Relaxed structures: ZrSi

In ZrSi, every Zr atom was replaced by Ti, Nb or Hf. Each began in the structure of ZrSi, and the atoms and the lattice relaxed within its symmetry.

ZrSi (Cmcm), relaxed in SOGGA (VASP):
{"group": "Cmcm", "cell": {"a": 3.718, "b": 9.867, "c": 3.736}, "sites": [["Si", "4c", 0, 0.4217, 0.25], ["Zr", "4c", 0, 0.1453, 0.25]]}

ZrSi (Cmcm), relaxed in LDA (Quantum ESPRESSO):
{"group": "Cmcm", "cell": {"a": 3.709, "b": 9.819, "c": 3.715}, "sites": [["Si", "4c", 0, 0.4212, 0.25], ["Zr", "4c", 0, 0.1453, 0.25]]}

TiSi (Cmcm), relaxed in SOGGA (VASP):
{"group": "Cmcm", "cell": {"a": 3.458, "b": 9.309, "c": 3.579}, "sites": [["Si", "4c", 0, 0.4168, 0.25], ["Ti", "4c", 0, 0.1445, 0.25]]}

TiSi (Cmcm), relaxed in LDA (Quantum ESPRESSO):
{"group": "Cmcm", "cell": {"a": 3.447, "b": 9.25, "c": 3.552}, "sites": [["Si", "4c", 0, 0.4162, 0.25], ["Ti", "4c", 0, 0.1443, 0.25]]}

NbSi (Cmcm), relaxed in r2SCAN (VASP):
{"group": "Cmcm", "cell": {"a": 3.509, "b": 9.404, "c": 3.713}, "sites": [["Nb", "4c", 0, 0.142, 0.25], ["Si", "4c", 0, 0.4204, 0.25]]}

NbSi (Cmcm), relaxed in PBEsol (VASP):
{"group": "Cmcm", "cell": {"a": 3.478, "b": 9.378, "c": 3.706}, "sites": [["Nb", "4c", 0, 0.1423, 0.25], ["Si", "4c", 0, 0.4199, 0.25]]}

NbSi (Cmcm), relaxed in SOGGA (VASP):
{"group": "Cmcm", "cell": {"a": 3.46, "b": 9.361, "c": 3.702}, "sites": [["Nb", "4c", 0, 0.1425, 0.25], ["Si", "4c", 0, 0.4202, 0.25]]}

NbSi (Cmcm), relaxed in LDA (Quantum ESPRESSO):
{"group": "Cmcm", "cell": {"a": 3.462, "b": 9.329, "c": 3.678}, "sites": [["Nb", "4c", 0, 0.1424, 0.25], ["Si", "4c", 0, 0.4197, 0.25]]}

HfSi (Cmcm), relaxed in r2SCAN (VASP):
{"group": "Cmcm", "cell": {"a": 3.695, "b": 9.789, "c": 3.722}, "sites": [["Hf", "4c", 0, 0.146, 0.25], ["Si", "4c", 0, 0.4213, 0.25]]}

HfSi (Cmcm), relaxed in PBEsol (VASP):
{"group": "Cmcm", "cell": {"a": 3.67, "b": 9.758, "c": 3.714}, "sites": [["Hf", "4c", 0, 0.1462, 0.25], ["Si", "4c", 0, 0.4208, 0.25]]}

HfSi (Cmcm), relaxed in SOGGA (VASP):
{"group": "Cmcm", "cell": {"a": 3.655, "b": 9.743, "c": 3.711}, "sites": [["Hf", "4c", 0, 0.1463, 0.25], ["Si", "4c", 0, 0.4213, 0.25]]}

HfSi (Cmcm), relaxed in LDA (Quantum ESPRESSO):
{"group": "Cmcm", "cell": {"a": 3.647, "b": 9.695, "c": 3.687}, "sites": [["Hf", "4c", 0, 0.1463, 0.25], ["Si", "4c", 0, 0.4207, 0.25]]}

NbSi (Cmcm), held on the lattice of ZrSi, relaxed in r2SCAN (VASP):
{"group": "Cmcm", "cell": {"a": 3.773, "b": 9.945, "c": 3.756}, "sites": [["Nb", "4c", 0, 0.1371, 0.75], ["Si", "4c", 0, 0.4174, 0.75]]}

NbSi (Cmcm), held on the lattice of ZrSi, relaxed in PBEsol (VASP):
{"group": "Cmcm", "cell": {"a": 3.735, "b": 9.886, "c": 3.741}, "sites": [["Nb", "4c", 0, 0.1382, 0.25], ["Si", "4c", 0, 0.4167, 0.25]]}

NbSi (Cmcm), held on the lattice of ZrSi, relaxed in SOGGA (VASP):
{"group": "Cmcm", "cell": {"a": 3.718, "b": 9.868, "c": 3.736}, "sites": [["Nb", "4c", 0, 0.1385, 0.25], ["Si", "4c", 0, 0.4173, 0.25]]}

NbSi (Cmcm), held on the lattice of ZrSi, relaxed in LDA (Quantum ESPRESSO):
{"group": "Cmcm", "cell": {"a": 3.709, "b": 9.819, "c": 3.715}, "sites": [["Nb", "4c", 0, 0.1383, 0.25], ["Si", "4c", 0, 0.4164, 0.25]]}
